Relaxed structures: PdPtTe2

Films of PdPtTe2 with (010) faces were cut to different thicknesses. Each has the bulk's composition, and bare surfaces. Indices refer to the conventional cell of the ordered crystal (P21/m). On the hexagonal axes of the simpler crystal in which Pd and Pt aren't told apart, (010) is of the type {11-20}. The in-plane lattice was held at the bulk's, and all atoms relaxed.

The (010) surface of PdPtTe2 (P21/m), 4.0 Å film, relaxed in PBEsol (VASP):
8
Lattice="6.9015 -0.0066 0 -2.2881 6.4941 0 0 0 14.9912" pbc="T T F"
Te 2.313 3.736 6.186
Te 6.017 1.823 6.767
Pd 0.644 5.41 6.98
Pt 3.547 5.759 7.013
Pt 1.067 0.728 7.978
Pd 3.969 1.077 8.011
Te -1.404 4.664 8.224
Te 2.3 2.752 8.806

The (010) surface of PdPtTe2 (P21/m), 8.0 Å film, relaxed in PBEsol (VASP):
16
Lattice="6.9015 -0.0066 0 -2.2881 6.4941 0 0 0 18.9736" pbc="T T F"
Te 2.497 5.475 6.633
Te 4.582 2.198 6.794
Pt -0.2 0.821 7.118
Pd 2.704 0.357 7.288
Te -1.317 4.995 7.963
Te 1.415 2.612 8.072
Pt 3.326 5.795 9.13
Pd 3.923 1.683 9.369
Pd 0.69 4.805 9.605
Pt 1.287 0.692 9.843
Te 3.198 3.875 10.901
Te 5.93 1.492 11.01
Pd 1.909 6.131 11.686
Pt 4.813 5.667 11.856
Te 0.031 4.289 12.179
Te 2.117 1.012 12.34
